Computed properties of Ba2PtCu (P21/m)

Ba2PtCu was built from Ba2PtCu (R3m) by relaxing it anew from a structure of space group P21/m.

Method
r2SCAN: meta-GGA DFT (our DFT code), gave the structure
HSE06: hybrid DFT (our DFT code), relaxed for itself
PBEsol: plane-wave DFT (our DFT code), relaxed for itself

Computing times, on virtual CPUs of a shared AMD EPYC server
Method | k-points | One run
r2SCAN (our DFT code) | 7×9×5 | 3 min on 1 CPU
PBEsol (our DFT code) | 7×9×5 | 1.8 min on 1 CPU
SCAN (VASP) | 7×9×5 | not given
OFR2 (VASP) | 7×9×5 | not given
HSE06 (our DFT code) | 6×7×4 | 62 s on 8 CPUs
One run is the wall time to compute the 8-atom cell from scratch, at fixed geometry with those k-points, plus any analysis of its bands, orbitals and charges, which differs between methods.

HSE06 tends to make a metal's bands too wide and its moments too large, so a GGA is often nearer to measurement. The density of states is a broadened average over interpolated bands, and can be 20% or more from the value at the Fermi level itself.

Properties
Formation energy (eV/atom): r2SCAN gives −0.476, HSE06 gives −0.481, PBEsol gives −0.392
Volume per atom (Å³): r2SCAN gives 30.84, HSE06 gives 31.73, PBEsol gives 29.13
Bulk modulus (GPa): r2SCAN gives 29, HSE06 gives 24, PBEsol gives 31
Density of states at E_F (states/eV per atom): r2SCAN gives 0.60, HSE06 gives 0.47, PBEsol gives 0.62
Shear modulus (GPa): r2SCAN gives 15, HSE06 gives 14, PBEsol gives 15
Debye temperature from elasticity (K): r2SCAN gives 152, HSE06 gives 147, PBEsol gives 154

It has no band gap in r2SCAN. It has none in HSE06 either.

Stability
At 0 K, PBEsol finds no imaginary vibration at the zone centre. In r2SCAN another structure, of space group R3m, lies 19 meV/atom lower.

Structure
data_Ba2PtCu
_symmetry_space_group_name_H-M 'P21/m'
_symmetry_Int_Tables_number 11
_cell_length_a 6.438
_cell_length_b 4.53
_cell_length_c 9.043
_cell_angle_alpha 90
_cell_angle_beta 110.69
_cell_angle_gamma 90
loop_
_atom_site_label
_atom_site_fract_x
_atom_site_fract_y
_atom_site_fract_z
Cu1 0.3883 0.25 0.7229
Ba1 0.2276 0.75 0.426
Ba2 0.7809 0.25 0.0651
Pt1 0.3882 0.25 0.2215